Relaxed structures: Ni8Al

One point defect at a time was put into Ni8Al: Ni vacancy (next to 2 Al and 10 Ni); Ni vacancy (next to 1 Al and 11 Ni); N interstitial. The perfect cell has 27 atoms. Its lattice was held, and the atoms relaxed.

A neutral Ni vacancy (next to 2 Al and 10 Ni) in Ni8Al (I4/mmm), 27-atom cell, spin-polarized, relaxed in r2SCAN:
{"group": "Fmm2", "cell": {"a": 10.486, "b": 10.516, "c": 10.486}, "sites": [["Al", "4a", 0, 0, 0.0007], ["Al", "8c", 0, 0.1621, 0.4956], ["Ni", "4a", 0, 0, 0.6653], ["Ni", "8c", 0, 0.164, 0.1718], ["Ni", "8c", 0, 0.1683, 0.8317], ["Ni", "8d", 0.1667, 0, 0.1702], ["Ni", "8d", 0.1669, 0, 0.8321], ["Ni", "8d", 0.1712, 0, 0.4986], ["Ni", "16e", 0.1666, 0.1673, 0.6669], ["Ni", "16e", 0.1668, 0.1672, 0.0013], ["Ni", "16e", 0.1689, 0.1652, 0.3323]]}

A neutral Ni vacancy (next to 2 Al and 10 Ni) in Ni8Al (I4/mmm), 27-atom cell, spin-polarized, relaxed in PBEsol:
{"group": "Fmm2", "cell": {"a": 10.448, "b": 10.474, "c": 10.448}, "sites": [["Al", "4a", 0, 0, 0.0006], ["Al", "8c", 0, 0.1616, 0.4955], ["Ni", "4a", 0, 0, 0.6663], ["Ni", "8c", 0, 0.1644, 0.1717], ["Ni", "8c", 0, 0.1683, 0.8314], ["Ni", "8d", 0.1658, 0, 0.1703], ["Ni", "8d", 0.167, 0, 0.832], ["Ni", "8d", 0.1712, 0, 0.4993], ["Ni", "16e", 0.1668, 0.1669, 0.667], ["Ni", "16e", 0.1673, 0.1673, 0.0009], ["Ni", "16e", 0.1684, 0.1654, 0.3324]]}

A neutral Ni vacancy (next to 1 Al and 11 Ni) in Ni8Al (I4/mmm), 27-atom cell, spin-polarized, relaxed in r2SCAN:
{"group": "Imm2", "cell": {"a": 7.415, "b": 10.516, "c": 7.415}, "sites": [["Al", "2a", 0, 0, 0.9921], ["Al", "4d", 0, 0.3343, 0.0011], ["Ni", "2a", 0, 0, 0.3401], ["Ni", "4c", 0.1663, 0.5, 0.4981], ["Ni", "4c", 0.1698, 0.5, 0.8339], ["Ni", "4c", 0.1726, 0.5, 0.1691], ["Ni", "4d", 0, 0.3332, 0.6648], ["Ni", "4d", 0, 0.3342, 0.335], ["Ni", "8e", 0.1631, 0.1663, 0.5006], ["Ni", "8e", 0.167, 0.1659, 0.1684], ["Ni", "8e", 0.1675, 0.1679, 0.8307]]}

A neutral Ni vacancy (next to 1 Al and 11 Ni) in Ni8Al (I4/mmm), 27-atom cell, spin-polarized, relaxed in PBEsol:
{"group": "Imm2", "cell": {"a": 7.388, "b": 10.474, "c": 7.388}, "sites": [["Al", "2a", 0, 0, 0.9905], ["Al", "4d", 0, 0.3341, 0.0012], ["Ni", "2a", 0, 0, 0.3395], ["Ni", "4c", 0.166, 0.5, 0.4984], ["Ni", "4c", 0.1697, 0.5, 0.8329], ["Ni", "4c", 0.1734, 0.5, 0.1693], ["Ni", "4d", 0, 0.3331, 0.6649], ["Ni", "4d", 0, 0.3335, 0.335], ["Ni", "8e", 0.1631, 0.1654, 0.5019], ["Ni", "8e", 0.1676, 0.1658, 0.1683], ["Ni", "8e", 0.1679, 0.1677, 0.8302]]}

A neutral N interstitial in Ni8Al (I4/mmm), 27-atom cell, spin-polarized, relaxed in r2SCAN:
{"group": "Fmm2", "cell": {"a": 10.486, "b": 10.516, "c": 10.486}, "sites": [["Al", "4a", 0, 0, 0.3422], ["Al", "8c", 0, 0.1681, 0.8277], ["N", "4a", 0, 0, 0.1579], ["Ni", "4a", 0, 0, 0.6592], ["Ni", "4a", 0, 0, 0.9852], ["Ni", "8c", 0, 0.1668, 0.4956], ["Ni", "8c", 0, 0.1743, 0.1598], ["Ni", "8d", 0.1661, 0, 0.8262], ["Ni", "8d", 0.1692, 0, 0.4951], ["Ni", "8d", 0.1742, 0, 0.1609], ["Ni", "16e", 0.1672, 0.1666, 0.6602], ["Ni", "16e", 0.1689, 0.1672, 0.3291], ["Ni", "16e", 0.1693, 0.1688, 0.9923]]}

A neutral N interstitial in Ni8Al (I4/mmm), 27-atom cell, spin-polarized, relaxed in PBEsol:
{"group": "Fmm2", "cell": {"a": 10.448, "b": 10.474, "c": 10.448}, "sites": [["Al", "4a", 0, 0, 0.3433], ["Al", "8c", 0, 0.1689, 0.8272], ["N", "4a", 0, 0, 0.1555], ["Ni", "4a", 0, 0, 0.6589], ["Ni", "4a", 0, 0, 0.9846], ["Ni", "8c", 0, 0.1668, 0.4968], ["Ni", "8c", 0, 0.173, 0.1588], ["Ni", "8d", 0.167, 0, 0.8266], ["Ni", "8d", 0.1695, 0, 0.4957], ["Ni", "8d", 0.1731, 0, 0.1609], ["Ni", "16e", 0.1676, 0.167, 0.6606], ["Ni", "16e", 0.1692, 0.1667, 0.3289], ["Ni", "16e", 0.1693, 0.1688, 0.9923]]}
